Relaxed structures: Co3Ga

In Co3Ga, one Co atom in 24 (next to 8 Co) was replaced by Ni, Pd or Ir. All runs used one cell of 32 atoms, in which the atoms and the lattice relaxed.

Ni substituting for Co (next to 8 Co) in Co3Ga (Fm-3m), 1 in 24, spin-polarized, relaxed in r2SCAN (VASP):
{"group": "Fm-3m", "cell": {"a": 11.337}, "sites": [["Co", "4b", 0, 0, 0.5], ["Co", "24d", 0, 0.25, 0.25], ["Co", "32f", 0.1248, 0.1248, 0.3752], ["Co", "32f", 0.1256, 0.1256, 0.1256], ["Ga", "8c", 0.25, 0.25, 0.25], ["Ga", "24e", 0, 0, 0.2484], ["Ni", "4a", 0, 0, 0]]}

Ni substituting for Co (next to 8 Co) in Co3Ga (Fm-3m), 1 in 24, spin-polarized, relaxed in PBEsol (VASP):
{"group": "Fm-3m", "cell": {"a": 11.214}, "sites": [["Co", "4b", 0, 0, 0.5], ["Co", "24d", 0, 0.25, 0.25], ["Co", "32f", 0.1249, 0.1249, 0.3751], ["Co", "32f", 0.1254, 0.1254, 0.1254], ["Ga", "8c", 0.25, 0.25, 0.25], ["Ga", "24e", 0, 0, 0.2492], ["Ni", "4a", 0, 0, 0]]}

Pd substituting for Co (next to 8 Co) in Co3Ga (Fm-3m), 1 in 24, spin-polarized, relaxed in r2SCAN (VASP):
{"group": "Fm-3m", "cell": {"a": 11.402}, "sites": [["Co", "4b", 0, 0, 0.5], ["Co", "24d", 0, 0.25, 0.25], ["Co", "32f", 0.1245, 0.1245, 0.3755], ["Co", "32f", 0.1291, 0.1291, 0.1291], ["Ga", "8c", 0.25, 0.25, 0.25], ["Ga", "24e", 0, 0, 0.2479], ["Pd", "4a", 0, 0, 0]]}

Pd substituting for Co (next to 8 Co) in Co3Ga (Fm-3m), 1 in 24, spin-polarized, relaxed in PBEsol (VASP):
{"group": "Fm-3m", "cell": {"a": 11.269}, "sites": [["Co", "4b", 0, 0, 0.5], ["Co", "24d", 0, 0.25, 0.25], ["Co", "32f", 0.1248, 0.1248, 0.3752], ["Co", "32f", 0.1285, 0.1285, 0.1285], ["Ga", "8c", 0.25, 0.25, 0.25], ["Ga", "24e", 0, 0, 0.2492], ["Pd", "4a", 0, 0, 0]]}

Ir substituting for Co (next to 8 Co) in Co3Ga (Fm-3m), 1 in 24, spin-polarized, relaxed in r2SCAN (VASP):
{"group": "Fm-3m", "cell": {"a": 11.393}, "sites": [["Co", "4b", 0, 0, 0.5], ["Co", "24d", 0, 0.25, 0.25], ["Co", "32f", 0.1247, 0.1247, 0.3753], ["Co", "32f", 0.1276, 0.1276, 0.1276], ["Ga", "8c", 0.25, 0.25, 0.25], ["Ga", "24e", 0, 0, 0.2497], ["Ir", "4a", 0, 0, 0]]}

Ir substituting for Co (next to 8 Co) in Co3Ga (Fm-3m), 1 in 24, spin-polarized, relaxed in PBEsol (VASP):
{"group": "Fm-3m", "cell": {"a": 11.272}, "sites": [["Co", "4b", 0, 0, 0.5], ["Co", "24d", 0, 0.25, 0.25], ["Co", "32f", 0.1249, 0.1249, 0.3751], ["Co", "32f", 0.1275, 0.1275, 0.1275], ["Ga", "8c", 0.25, 0.25, 0.25], ["Ga", "24e", 0, 0, 0.2505], ["Ir", "4a", 0, 0, 0]]}
